Computed properties of K2AgYI6 (R3)

K2AgYI6 was modelled from K2NaYI6 (R3) by replacing Na by Ag.

How was it computed?
Structure relaxed by r2SCAN in our DFT code. Also run on that structure: G0W0@r2SCAN (VASP). Relaxed separately: PBEsol (our DFT code).

Computing times, on virtual CPUs of a shared Intel Xeon server
Method | k-points | One run
r2SCAN (our DFT code) | 4×4×4 | 3.7 min on 1 CPU
PBEsol (our DFT code) | 4×4×4 | 2.3 min on 1 CPU
MVS (VASP) | 4×4×4 | not given
r2SCAN+SOC (our DFT code) | 4×4×4 | 1.7 min on 8 CPUs
HSE06 (our DFT code) | 2×2×2 | 3.2 min on 1 CPU
DD-RSH-CAM (our DFT code) | 2×2×2 | 4.3 min on 1 CPU
G0W0@r2SCAN (VASP) | 2×2×2 | not given
evGW0@PBEsol (VASP) | 2×2×2 | not given
One run is the wall time to compute the 10-atom cell from scratch, at fixed geometry with those k-points, plus any analysis of its bands, orbitals and charges, which differs between methods. One run of DD-RSH-CAM (our DFT code) leaves out the run for its permittivity.

A machine-learned potential finds that this structure, once disturbed, distorts and gains at least 9 meV per atom. The G0W0@r2SCAN gap is rough, as its basis and k-mesh aren't fully converged. Spin-orbit coupling is left out of the properties listed below, though the crystal holds I. The formation energy's elemental references include the I2 molecule.

Where are the atoms?
data_K2AgYI6
_symmetry_space_group_name_H-M 'R3'
_symmetry_Int_Tables_number 146
_cell_length_a 8.341
_cell_length_b 8.341
_cell_length_c 20.714
_cell_angle_alpha 90
_cell_angle_beta 90
_cell_angle_gamma 120
loop_
_atom_site_label
_atom_site_fract_x
_atom_site_fract_y
_atom_site_fract_z
Ag1 0 0 0.2106
K1 0 0 0.995
K2 0 0 0.4878
Y1 0 0 0.7066
I1 0.3337 0.0792 0.1216
I2 0.2626 0.3414 0.2869

What does the calculation predict?
Property | Method and value
Band gap (eV) | r2SCAN gives 3.02, G0W0@r2SCAN gives 4.49, PBEsol gives 2.47
Formation energy (eV/atom) | r2SCAN gives −1.523, PBEsol gives −1.355
Volume per atom (Å³) | r2SCAN gives 41.61, PBEsol gives 39.47
Mean static permittivity | PBEsol gives 10.8

In r2SCAN the gap is indirect; the valence edge is mainly I p; the conduction edge is mainly Y d and Ag s. The self-consistent evGW0@PBEsol in the program VASP gives a band gap of 4.44 eV.

What is known of its stability?
At 0 K, r2SCAN finds no imaginary vibration at the zone centre, though the machine-learned potential PET-MAD-S 1.6 finds almost no stiffness against one strain.